Computed properties of Cu2HgGeTe4 (Aem2)

Cu2HgGeTe4 was built from Cu2HgGeS4 (I-42m) by replacing S by Te, then rearranging the Cu and Ge atoms into a pattern of space group Aem2.

The geometry is from r2SCAN (VASP, 500 eV cutoff) under symmetry constraints. Single-point runs followed with the hybrid HSE06 (VASP). Values from PBEsol (VASP) follow a separate relaxation.

Computing times, on virtual CPUs of a shared Intel Xeon server
Method | k-points | One run
r2SCAN (VASP) | 4×4×4 | not given
r2SCAN (GPAW) | 4×4×4 | 6.9 min on 8 CPUs
PBEsol (VASP) | 4×4×4 | not given
MS-PBEl (VASP) | 4×4×4 | not given
HSE06 (VASP) | 4×4×4 | not given
One run is the wall time to compute the 16-atom cell from scratch, at fixed geometry with those k-points, plus any analysis of its bands, orbitals and charges, which differs between methods. HSE06 (VASP) takes its exact exchange from every second k-point along each axis.

HSE06 tends to make a metal's bands too wide and its moments too large, so a GGA is often nearer to measurement. The density of states is a broadened average over interpolated bands, and can be 20% or more from the value at the Fermi level itself.

The crystal is orthorhombic (Aem2). Its primitive cell in fractional coordinates:
a, b, c = 7.507, 7.507, 8.663 Å; α, β, γ = 90°, 90°, 71.64°
Te 0.3999 0.8567 0.9901
Te 0.8999 0.3567 0.5099
Te 0.8659 0.8659 0.7204
Te 0.374 0.374 0.2444
Te 0.8567 0.3999 0.9901
Te 0.3567 0.8999 0.5099
Te 0.3659 0.3659 0.7796
Te 0.874 0.874 0.2556
Cu 0.508 0.008 0.75
Cu 0.008 0.508 0.75
Cu 0.4979 0.4979 0.007
Cu 0.9979 0.9979 0.493
Ge 0.9925 0.4925 0.25
Ge 0.4925 0.9925 0.25
Hg 0.0051 0.0051 0.9674
Hg 0.5051 0.5051 0.5326

Property | r2SCAN | HSE06 | PBEsol
Formation energy (eV/atom) | −0.096 | n/a | −0.036
Volume per atom (Å³) | 28.96 | n/a | 28.26
Density of states within 0.4 eV of E_F (states/eV per atom) | 0.29 | 0.16 | 0.34

It has no band gap in r2SCAN, and the states at the Fermi level are mainly Te p and Cu d. It has none in HSE06 either.

A sample of this composition has been made, with a cell that fits I-42m (quoted by Sarmadian et al., 2016).

At 0 K, the machine-learned potential PET-MAD-S 1.6 finds no imaginary vibration at the zone centre. In r2SCAN another ordering, of space group Fmm2, lies 56 meV/atom lower.